Relaxed structures: B4As3P

In B4As3P, every P atom was replaced by N or Sb. Each began in the structure of B4As3P, and the atoms and the lattice relaxed within its symmetry.

B4As3P (P-43m), relaxed in r2SCAN (VASP):
{"group": "P-43m", "cell": {"a": 4.722}, "sites": [["As", "3d", 0, 0, 0.5], ["B", "4e", 0.2566, 0.2566, 0.2566], ["P", "1b", 0.5, 0.5, 0.5]]}

B4As3P (P-43m), relaxed in LDA (GPAW):
{"group": "P-43m", "cell": {"a": 4.676}, "sites": [["As", "3d", 0, 0, 0.5], ["B", "4e", 0.2566, 0.2566, 0.2566], ["P", "1b", 0.5, 0.5, 0.5]]}

B4As3P (P-43m), relaxed in r2SCAN+D4 (VASP):
{"group": "P-43m", "cell": {"a": 4.705}, "sites": [["As", "3d", 0, 0, 0.5], ["B", "4e", 0.2566, 0.2566, 0.2566], ["P", "1b", 0.5, 0.5, 0.5]]}

B4As3P (P-43m), relaxed in SCAN+rVV10 (VASP):
{"group": "P-43m", "cell": {"a": 4.709}, "sites": [["As", "3d", 0, 0, 0.5], ["B", "4e", 0.2568, 0.2568, 0.2568], ["P", "1b", 0.5, 0.5, 0.5]]}

B4As3P (P-43m), relaxed in B1WC (VASP):
{"group": "P-43m", "cell": {"a": 4.693}, "sites": [["As", "3d", 0, 0, 0.5], ["B", "4e", 0.2565, 0.2565, 0.2565], ["P", "1b", 0.5, 0.5, 0.5]]}

B4As3N (P-43m), relaxed in r2SCAN (VASP):
{"group": "P-43m", "cell": {"a": 4.519}, "sites": [["As", "3d", 0, 0, 0.5], ["B", "4e", 0.2785, 0.2785, 0.2785], ["N", "1b", 0.5, 0.5, 0.5]]}

B4As3N (P-43m), relaxed in LDA (GPAW):
{"group": "P-43m", "cell": {"a": 4.466}, "sites": [["As", "3d", 0, 0, 0.5], ["B", "4e", 0.2811, 0.2811, 0.2811], ["N", "1b", 0.5, 0.5, 0.5]]}

B4As3N (P-43m), relaxed in SCAN+rVV10 (VASP):
{"group": "P-43m", "cell": {"a": 4.506}, "sites": [["As", "3d", 0, 0, 0.5], ["B", "4e", 0.2789, 0.2789, 0.2789], ["N", "1b", 0.5, 0.5, 0.5]]}

B4SbAs3 (P-43m), relaxed in r2SCAN (VASP):
{"group": "P-43m", "cell": {"a": 4.909}, "sites": [["As", "3d", 0, 0, 0.5], ["B", "4e", 0.2403, 0.2403, 0.2403], ["Sb", "1b", 0.5, 0.5, 0.5]]}

B4SbAs3 (P-43m), relaxed in LDA (GPAW):
{"group": "P-43m", "cell": {"a": 4.85}, "sites": [["As", "3d", 0, 0, 0.5], ["B", "4e", 0.2406, 0.2406, 0.2406], ["Sb", "1b", 0.5, 0.5, 0.5]]}

B4SbAs3 (P-43m), relaxed in r2SCAN+D4 (VASP):
{"group": "P-43m", "cell": {"a": 4.892}, "sites": [["As", "3d", 0, 0, 0.5], ["B", "4e", 0.2401, 0.2401, 0.2401], ["Sb", "1b", 0.5, 0.5, 0.5]]}

B4SbAs3 (P-43m), relaxed in SCAN+rVV10 (VASP):
{"group": "P-43m", "cell": {"a": 4.897}, "sites": [["As", "3d", 0, 0, 0.5], ["B", "4e", 0.24, 0.24, 0.24], ["Sb", "1b", 0.5, 0.5, 0.5]]}

B4SbAs3 (P-43m), relaxed in B1WC (VASP):
{"group": "P-43m", "cell": {"a": 4.874}, "sites": [["As", "3d", 0, 0, 0.5], ["B", "4e", 0.2401, 0.2401, 0.2401], ["Sb", "1b", 0.5, 0.5, 0.5]]}
